Computed properties of Cd3Zn3STe5 (Cm)

The starting structure is that of ZnTe (P6_3mc), with 1/2 of the Zn replaced by Cd and 1/6 of the Te replaced by S in one ordered arrangement.

How was it computed?
VASP relaxed the cell in PBEsol, with PBE PAW potentials (S, Zn, Cd, Te), a 450 eV cutoff, Gaussian smearing of 0.02 eV. That geometry also served for the hybrid HSE06@PBE (GPAW). A copy was also relaxed with the machine-learned potential PET-OMAD-S.

Computing times, on virtual CPUs of a shared server
Method | k-points | One run
PBEsol (VASP) | 6×4×6 | not given
GLLB-SC (GPAW) | 6×4×6 | 8 min on 4 CPUs
HSE06@PBE (GPAW) | 3×2×3 | 7.6 min on 4 CPUs
PET-OMAD-S | n/a | under 1 s on 1 CPU
One run is the wall time to compute the 12-atom cell from scratch, at fixed geometry with those k-points, plus any analysis of its bands, orbitals and charges, which differs between methods.

Spin-orbit coupling is left out of the properties listed below, though the crystal holds Te. The formation energy's elemental references include the S8 molecule.

Where are the atoms?
The crystal is monoclinic (Cm). Its primitive cell in extended XYZ format, in Å:
12
Lattice="-4.3218 0 0 0 -0.0586 7.1732 2.1609 11.3187 0" pbc="T T T"
S 0 2.347 0.759
Zn 0 10.062 3.656
Zn -2.161 6.28 3.616
Zn -2.161 1.418 0.069
Cd -2.161 8.855 0.027
Cd 0 4.777 0.019
Cd 0 2.438 3.308
Te -2.161 8.775 4.414
Te 0 10.294 1.037
Te 0 5.026 4.407
Te -2.161 6.232 1.002
Te -2.161 1.19 4.587

What does the calculation predict?
Method | Band gap (eV) | Formation energy (eV/atom) | Volume per atom (Å³) | Bulk modulus (GPa)
PBEsol | 0.60 | −0.406 | 29.24 | n/a
HSE06@PBE | 1.45 | n/a | n/a | n/a
PET-OMAD-S | n/a | −0.413 | 29.27 | 46

In PBEsol the gap is direct; the valence edge is mainly Te p; the conduction edge is mainly Zn s and Te s.

What is known of its stability?
At 0 K, PET-OMAD-S finds no imaginary vibration in a supercell of 24 atoms.